Relaxed structures: AuAgCd2

In AuAgCd2, every Au atom was replaced by Mg or Rh. Each began in the structure of AuAgCd2, and the atoms and the lattice relaxed within its symmetry.

AuAgCd2 (Fm-3m), relaxed in PBE (VASP):
{"group": "Fm-3m", "cell": {"a": 6.775}, "sites": [["Ag", "4a", 0, 0, 0], ["Au", "4b", 0, 0, 0.5], ["Cd", "8c", 0.25, 0.25, 0.25]]}

AuAgCd2 (Fm-3m), relaxed in SCAN (GPAW):
{"group": "Fm-3m", "cell": {"a": 6.654}, "sites": [["Ag", "4a", 0, 0, 0], ["Au", "4b", 0, 0, 0.5], ["Cd", "8c", 0.25, 0.25, 0.25]]}

MgAgCd2 (Fm-3m), unstable to distortion according to a learned potential, relaxed in LDA (GPAW):
{"group": "Fm-3m", "cell": {"a": 6.607}, "sites": [["Ag", "4a", 0, 0, 0], ["Cd", "8c", 0.25, 0.25, 0.25], ["Mg", "4b", 0, 0, 0.5]]}

MgAgCd2 (Fm-3m), unstable to distortion according to a learned potential, relaxed in SCAN (GPAW):
{"group": "Fm-3m", "cell": {"a": 6.726}, "sites": [["Ag", "4a", 0, 0, 0], ["Cd", "8c", 0.25, 0.25, 0.25], ["Mg", "4b", 0, 0, 0.5]]}

RhAgCd2 (Fm-3m), unstable to distortion according to a learned potential, relaxed in PBE (VASP):
{"group": "Fm-3m", "cell": {"a": 6.595}, "sites": [["Ag", "4a", 0, 0, 0], ["Cd", "8c", 0.25, 0.25, 0.25], ["Rh", "4b", 0, 0, 0.5]]}

RhAgCd2 (Fm-3m), unstable to distortion according to a learned potential, relaxed in LDA (GPAW):
{"group": "Fm-3m", "cell": {"a": 6.386}, "sites": [["Ag", "4a", 0, 0, 0], ["Cd", "8c", 0.25, 0.25, 0.25], ["Rh", "4b", 0, 0, 0.5]]}

RhAgCd2 (Fm-3m), unstable to distortion according to a learned potential, relaxed in SCAN (GPAW):
{"group": "Fm-3m", "cell": {"a": 6.496}, "sites": [["Ag", "4a", 0, 0, 0], ["Cd", "8c", 0.25, 0.25, 0.25], ["Rh", "4b", 0, 0, 0.5]]}

RhAgCd2 (Fm-3m), held on the lattice of AuAgCd2, relaxed in PBE (VASP):
{"group": "Fm-3m", "cell": {"a": 6.775}, "sites": [["Ag", "4a", 0, 0, 0], ["Cd", "8c", 0.25, 0.25, 0.25], ["Rh", "4b", 0, 0, 0.5]]}

RhAgCd2 (Fm-3m), held on the lattice of AuAgCd2, relaxed in LDA (GPAW):
{"group": "Fm-3m", "cell": {"a": 6.54}, "sites": [["Ag", "4a", 0, 0, 0], ["Cd", "8c", 0.25, 0.25, 0.25], ["Rh", "4b", 0, 0, 0.5]]}

RhAgCd2 (Fm-3m), held on the lattice of AuAgCd2, relaxed in SCAN (GPAW):
{"group": "Fm-3m", "cell": {"a": 6.654}, "sites": [["Ag", "4a", 0, 0, 0], ["Cd", "8c", 0.25, 0.25, 0.25], ["Rh", "4b", 0, 0, 0.5]]}
